Relaxed structures: Ba2CaIrO6

A uniaxial stress strained Ba2CaIrO6 along [001]. Positive strain is tensile. The atoms and the rest of the lattice relaxed, so that the only stress is the imposed one.

Ba2CaIrO6 (Fm-3m), spin-polarized, not the ground state, relaxed in PBE (Quantum ESPRESSO):
{"group": "Fm-3m", "cell": {"a": 8.449}, "sites": [["Ba", "8c", 0.25, 0.25, 0.25], ["Ca", "4a", 0, 0, 0], ["Ir", "4b", 0, 0, 0.5], ["O", "24e", 0, 0, 0.2694]]}

Ba2CaIrO6 (Fm-3m), +0.8% uniaxial strain along [001], spin-polarized, not the ground state, relaxed in PBE (Quantum ESPRESSO):
{"group": "I4/mmm", "cell": {"a": 5.964, "c": 8.517}, "sites": [["Ba", "4d", 0, 0.5, 0.25], ["Ca", "2a", 0, 0, 0], ["Ir", "2b", 0, 0, 0.5], ["O", "4e", 0, 0, 0.2702], ["O", "8h", 0.2308, 0.2308, 0.5]]}

Ba2CaIrO6 (Fm-3m), +1.6% uniaxial strain along [001], spin-polarized, not the ground state, relaxed in PBE (Quantum ESPRESSO):
{"group": "I4/mmm", "cell": {"a": 5.954, "c": 8.585}, "sites": [["Ba", "4d", 0, 0.5, 0.25], ["Ca", "2a", 0, 0, 0], ["Ir", "2b", 0, 0, 0.5], ["O", "4e", 0, 0, 0.2711], ["O", "8h", 0.2309, 0.2309, 0.5]]}

Ba2CaIrO6 (Fm-3m), +2.4% uniaxial strain along [001], spin-polarized, not the ground state, relaxed in PBE (Quantum ESPRESSO):
{"group": "I4/mmm", "cell": {"a": 5.944, "c": 8.652}, "sites": [["Ba", "4d", 0, 0.5, 0.25], ["Ca", "2a", 0, 0, 0], ["Ir", "2b", 0, 0, 0.5], ["O", "4e", 0, 0, 0.272], ["O", "8h", 0.2311, 0.2311, 0.5]]}

Ba2CaIrO6 (Fm-3m), +2.4% uniaxial strain along [001], other dimensions held, spin-polarized, not the ground state, relaxed in PBE (Quantum ESPRESSO):
{"group": "I4/mmm", "cell": {"a": 5.975, "c": 8.652}, "sites": [["Ba", "4d", 0, 0.5, 0.25], ["Ca", "2a", 0, 0, 0], ["Ir", "2b", 0, 0, 0.5], ["O", "4e", 0, 0, 0.272], ["O", "8h", 0.2305, 0.2305, 0.5]]}
